Relaxed structures: SbAsTa2O8

In SbAsTa2O8, every Ta atom was replaced by V or Nb. Each began in the structure of SbAsTa2O8, and the atoms and the lattice relaxed within its symmetry.

SbAsTa2O8 (P1), relaxed in r2SCAN (VASP):
12
Lattice="5.1921 -0.0486 -0.0103 0.0492 0.1054 -5.5418 -0.9144 5.5526 -0.0024" pbc="T T T"
O 3.713 0.586 -5.101
O 0.263 4.771 -4.754
As 4.419 3.234 -4.506
Ta 1.687 5.568 -3.678
O 3.165 3.973 -3.424
O 1.472 1.531 -3.31
O 3.595 1.207 -2.247
O 1.158 4.323 -2.201
Ta 2.155 2.713 -1.872
Sb 4.985 0.251 -1.073
O 0.898 1.958 -0.693
O 3.378 3.33 -0.478

SbAsTa2O8 (P1), relaxed in LDA (SIESTA):
12
Lattice="5.128 0.0712 0.0082 0.0311 0.0958 -5.4555 -0.777 5.2923 0.0005" pbc="T T T"
O 3.638 0.726 -5.057
O 0.386 4.563 -4.749
As 4.508 3.055 -4.405
Ta 2.569 0.102 -3.659
O 3.179 3.894 -3.285
O 1.315 1.492 -3.148
O 3.561 1.279 -2.33
O 1.123 4.209 -2.152
Ta 2.16 2.64 -1.79
Sb 5.065 0.219 -1.104
O 0.989 1.89 -0.525
O 3.439 3.303 -0.472

SbAsV2O8 (P1), relaxed in r2SCAN (VASP):
12
Lattice="5.0929 0.1008 -0.047 0.0914 0.2773 -5.4811 -0.7384 5.158 -0.1719" pbc="T T T"
O 3.385 0.844 -5.014
O 0.343 4.666 -4.873
As 4.403 3.258 -4.664
V 2.707 0.314 -3.622
O 3.084 3.936 -3.595
O 1.276 1.552 -3.156
O 3.509 1.353 -2.451
O 1.11 4.161 -2.171
V 2.072 2.584 -1.984
Sb -0.452 5.083 -1.22
O 3.612 3.382 -0.816
O 1.364 1.925 -0.626

SbAsV2O8 (P1), relaxed in LDA (SIESTA):
12
Lattice="4.9835 0.0564 -0.0759 0.1216 0.193 -5.3079 -0.7632 5.0589 -0.089" pbc="T T T"
O 3.46 0.779 -4.92
O 0.444 4.5 -4.707
As 4.431 3.019 -4.407
V 2.669 0.216 -3.579
O 3.102 3.863 -3.296
O 1.238 1.417 -3.035
O 3.437 1.287 -2.372
O 1.034 3.99 -2.173
V 1.996 2.506 -1.856
Sb -0.639 5.032 -1.251
O 3.439 3.214 -0.704
O 1.183 1.874 -0.53

SbAsNb2O8 (P1), relaxed in r2SCAN (VASP):
12
Lattice="5.2132 -0.026 -0.0085 0.0479 0.1026 -5.5767 -0.8937 5.5673 0.0006" pbc="T T T"
O 3.729 0.608 -5.155
O 0.284 4.765 -4.79
As 4.444 3.266 -4.513
Nb 1.715 5.602 -3.729
O 3.225 4.016 -3.428
O 1.483 1.548 -3.331
O 3.632 1.225 -2.262
O 1.178 4.342 -2.212
Nb 2.164 2.733 -1.85
Sb 4.997 0.259 -1.104
O 0.9 1.937 -0.691
O 3.4 3.369 -0.453

SbAsNb2O8 (P1), relaxed in LDA (SIESTA):
12
Lattice="5.1341 0.0849 0.0066 0.0334 0.0923 -5.454 -0.763 5.2842 0.0043" pbc="T T T"
O 3.644 0.728 -5.073
O 0.397 4.55 -4.756
As 4.52 3.079 -4.383
Nb 2.577 0.121 -3.677
O 3.221 3.92 -3.266
O 1.305 1.485 -3.134
O 3.577 1.291 -2.337
O 1.123 4.197 -2.159
Nb 2.16 2.638 -1.771
Sb 5.078 0.217 -1.13
O 1.004 1.863 -0.511
O 3.453 3.317 -0.459

SbAsV2O8 (P1), held on the lattice of SbAsTa2O8, relaxed in PBEsol (VASP):
12
Lattice="5.1656 -0.0002 0.0001 0.0388 0.1 -5.5312 -0.8587 5.4641 0.0001" pbc="T T T"
O 3.584 0.6 -4.935
O 0.4 4.731 -4.669
As 4.39 3.29 -4.498
V 1.696 5.528 -3.647
O 3.239 4.039 -3.373
O 1.528 1.521 -3.292
O 1.164 4.128 -2.293
O 3.44 1.005 -2.152
V 2.07 2.673 -1.927
Sb 4.847 0.106 -1.039
O 1.141 2.063 -0.722
O 3.474 3.536 -0.64

SbAsV2O8 (P1), held on the lattice of SbAsTa2O8, relaxed in r2SCAN (VASP):
12
Lattice="5.1923 -0.0481 -0.01 0.0488 0.1054 -5.5424 -0.9138 5.552 -0.0024" pbc="T T T"
O 3.549 0.549 -4.941
As 4.37 3.298 -4.574
O 0.3 4.795 -4.635
V 2.53 0.046 -3.617
O 3.181 3.943 -3.484
O 1.537 1.508 -3.285
O 1.135 4.182 -2.293
O 3.483 0.893 -2.161
V 2.096 2.755 -1.98
Sb 4.838 0.124 -0.937
O 1.272 2.162 -0.703
O 3.515 3.637 -0.727
